Computed properties of Fe5RhPd2 (I4/mmm)

This crystal was modelled from Fe5RhPt2 (I4/mmm) by replacing Pt by Pd.

PBEsol: plane-wave DFT (Quantum ESPRESSO), gave the structure
MACE-MPA-0: machine-learned potential, relaxed for itself
r2SCAN: meta-GGA DFT (VASP), at the PBEsol geometry
SCAN+rVV10: meta-GGA DFT (VASP), at the PBEsol geometry

Computing times, on virtual CPUs of a shared Intel Xeon server
Method | k-points | One run
PBEsol (Quantum ESPRESSO) | 10×10×10 | 3.9 min on 16 CPUs
r2SCAN (VASP) | 10×10×10 | not given
SCAN+rVV10 (VASP) | 10×10×10 | not given
MACE-MPA-0 | n/a | under 1 s on 1 CPU
PBEsol+DMFT (w2dynamics) | 10×10×10 | not given
One run is the wall time to compute the 8-atom cell from scratch, at fixed geometry with those k-points, plus any analysis of its bands, orbitals and charges, which differs between methods. DMFT's k-points and times are for primitive cells, which can have fewer atoms, and one run covers its bands and all the iterations of its loop.

SCAN+rVV10 is the meta-GGA SCAN with nonlocal correlation for dispersion forces. The density of states is a broadened average over interpolated bands, and can be 20% or more from the value at the Fermi level itself. Bulk Fe5RhPd2 was computed with parallel spins. At its relaxed geometry under PBEsol, one antiparallel start ends about 110 meV per magnetic atom higher, and no other order was tried.

{"space_group": "I4/mmm (No. 139)", "abc_angstrom": [5.334, 5.334, 7.166], "angles": [90, 90, 90], "sites": [["Fe", "2a", 0, 0, 0], ["Fe", "8f", 0.25, 0.25, 0.25], ["Rh", "2b", 0, 0, 0.5], ["Pd", "4c", 0, 0.5, 0]]}

Property | Method and value
Formation energy (eV/atom) | PBEsol gives 0.046, MACE-MPA-0 gives 0.019
Spin moment per atom (μB) | PBEsol gives 1.92, r2SCAN gives 2.05, SCAN+rVV10 gives 2.05
Volume per atom (Å³) | PBEsol gives 12.74, MACE-MPA-0 gives 13.45
Bulk modulus (GPa) | MACE-MPA-0 gives 169
Density of states at E_F (states/eV per atom) | PBEsol gives 1.08, r2SCAN gives 0.86, SCAN+rVV10 gives 0.87

It has no band gap in PBEsol, and the states at the Fermi level are mainly Fe d. Dynamical mean-field theory (PBEsol+DMFT in w2dynamics; U = 6.6 eV and J = 0.82 eV on Fe d; U = 5.1 eV and J = 0.7 eV on Pd d; U = 4.5 eV and J = 0.67 eV on Rh d) describes the paramagnet at 600 K. Such results depend on U and J. The paramagnet is a bad metal, in which d electrons of Fe scatter too strongly to form quasiparticles, so it has no mass enhancement. It has unscreened d moments of up to 2.4 μB.

At 0 K, MACE-MPA-0 finds no imaginary vibration in a supercell of 64 atoms. In PBEsol it is unstable against its elements.